Relaxed structures: MnFe9Pt2

In MnFe9Pt2, one Fe atom in 36 (site 3 of 4) was replaced by Co or Ru. All runs used one cell of 48 atoms, in which the atoms and the lattice relaxed.

MnFe9Pt2 (P4/mmm), spin-polarized, relaxed in PBEsol (doubtful):
{"group": "P4/mmm", "cell": {"a": 3.577, "c": 10.826}, "sites": [["Fe", "1b", 0, 0, 0.5], ["Fe", "2f", 0, 0.5, 0], ["Fe", "2g", 0, 0, 0.1806], ["Fe", "4i", 0, 0.5, 0.3468], ["Mn", "1d", 0.5, 0.5, 0.5], ["Pt", "2h", 0.5, 0.5, 0.174]]}

Co substituting for Fe (site 3 of 4) in MnFe9Pt2 (P4/mmm), 1 in 36, spin-polarized, relaxed in PBEsol (doubtful):
{"group": "I4/mmm", "cell": {"a": 7.163, "c": 21.644}, "sites": [["Co", "2b", 0, 0, 0.5], ["Fe", "2a", 0, 0, 0], ["Fe", "4c", 0, 0.5, 0], ["Fe", "4e", 0, 0, 0.1598], ["Fe", "4e", 0, 0, 0.3397], ["Fe", "8g", 0, 0.5, 0.1602], ["Fe", "16n", 0, 0.2501, 0.0766], ["Fe", "16n", 0, 0.2501, 0.2501], ["Fe", "16n", 0, 0.2507, 0.4233], ["Mn", "8h", 0.2497, 0.2497, 0.5], ["Pt", "16m", 0.2498, 0.2498, 0.1631]]}

Ru substituting for Fe (site 3 of 4) in MnFe9Pt2 (P4/mmm), 1 in 36, spin-polarized, relaxed in PBEsol (doubtful):
{"group": "I4/mmm", "cell": {"a": 7.169, "c": 21.733}, "sites": [["Fe", "2a", 0, 0, 0], ["Fe", "4c", 0, 0.5, 0], ["Fe", "4e", 0, 0, 0.16], ["Fe", "4e", 0, 0, 0.3404], ["Fe", "8g", 0, 0.5, 0.1612], ["Fe", "16n", 0, 0.2487, 0.0769], ["Fe", "16n", 0, 0.2496, 0.2503], ["Fe", "16n", 0, 0.2573, 0.4219], ["Mn", "8h", 0.2471, 0.2471, 0], ["Pt", "16m", 0.2493, 0.2493, 0.1635], ["Ru", "2b", 0, 0, 0.5]]}
